Computed properties of Ca2HfTiO6 (P4/mcc)

Ca2HfTiO6 was derived from Ca2HfTiO6 (I4/m; itself made from SrTiO3 by substitution) by rearranging the Ti and Hf atoms into a pattern of space group P4/mcc.

How was it computed?
Structure relaxed by HSE06 in the program VASP. Relaxed separately: r2SCAN (VASP).

Computing times, on virtual CPUs of a shared AMD EPYC server
Method | k-points | One run
HSE06 (VASP) | 3×3×2 | 22 min on 16 CPUs
r2SCAN (VASP) | 4×4×3 | 3.3 min on 4 CPUs
rSCAN (VASP) | 4×4×3 | 7.7 min on 2 CPUs
DD-RSH-CAM (VASP) | 2×2×2 | 8.3 min on 12 CPUs
G0W0@r2SCAN (VASP) | 3×3×2 | 32 min on 16 CPUs
evGW0@r2SCAN (VASP) | 2×2×1 | 7.2 min on 16 CPUs
G0W0+BSE (VASP) | 4×4×3 | 18 min on 16 CPUs
One run is the wall time to compute the 20-atom cell from scratch, at fixed geometry with those k-points, plus any analysis of its bands, orbitals and charges, which differs between methods. One run of DD-RSH-CAM (VASP) leaves out the run for its permittivity. Semilocal runs correct the energies, forces and stresses of HSE06 (VASP) for a coarse k-mesh, and a single run's time leaves them out. The time of a method with +BSE in its name includes its semilocal bands and screening, but not the run whose gap it borrows.

A machine-learned potential finds that this structure, once disturbed, distorts and gains at least 25 meV per atom. The HSE06 k-mesh is coarse, which can put its gap about 0.05 eV off.

What does the calculation predict?
Property | HSE06 | r2SCAN
Band gap (eV) | 4.51 | 3.35
Formation energy (eV/atom) | −3.386 | −3.564
Volume per atom (Å³) | 12.00 | 12.06

In HSE06 the conduction edge is mainly Ti d. The self-consistent evGW0@r2SCAN in the program VASP gives a band gap of 5.16 eV. Excitons were added by the Bethe-Salpeter equation (G0W0+BSE, in VASP), on r2SCAN bands moved rigidly to the gap of G0W0@r2SCAN. A supercell's folded zone can make an indirect gap and its exciton count as direct. In tests, such excitons' binding energies lay 10 to 90% above those of published calculations. The ions are held still. In a polar crystal their screening weakens the real binding, at times severalfold if it is well under 1 eV. The equation's k-mesh and limited bands can put its refractive index 5% off, or 10% near the absorption edge. Too narrow a borrowed gap puts the excitons too low by as much, and an index too high. In G0W0+BSE, the lowest direct exciton's binding energy is 0.81 eV, the lowest bright exciton's energy is 4.23 eV and the mean refractive index at 589 nm is 2.19. The binding energy counts from the smallest direct gap, and that exciton is dark or weak.

What is known of its stability?
At 0 K, the machine-learned potential MACE-MPA-0+D3(BJ) finds it unstable, with imaginary vibration at the zone centre (down to 158i cm⁻¹). In HSE06 another ordering, of space group I4/m, lies 12 meV/atom lower.

Where are the atoms?
The crystal is tetragonal (P4/mcc). Its primitive cell in POSCAR format:
Ca2HfTiO6
1.0
-5.4761 0 0
0 0 5.4761
0 8.0047 0
O Ca Ti Hf
12 4 2 2
Direct
0.1845 0.686 0.5
0.6992 0.1713 0
0.8287 0.686 0
0.314 0.1713 0.5
0.6992 0.8155 0.5
0.1845 0.3008 0
0.314 0.8155 0
0.8287 0.3008 0.5
0.0066 0.9934 0.75
0.5066 0.4934 0.25
0.0066 0.9934 0.25
0.5066 0.4934 0.75
0.0066 0.4934 0.25
0.5066 0.9934 0.75
0.5066 0.9934 0.25
0.0066 0.4934 0.75
0.0066 0.9934 0
0.0066 0.9934 0.5
0.5066 0.4934 0.5
0.5066 0.4934 0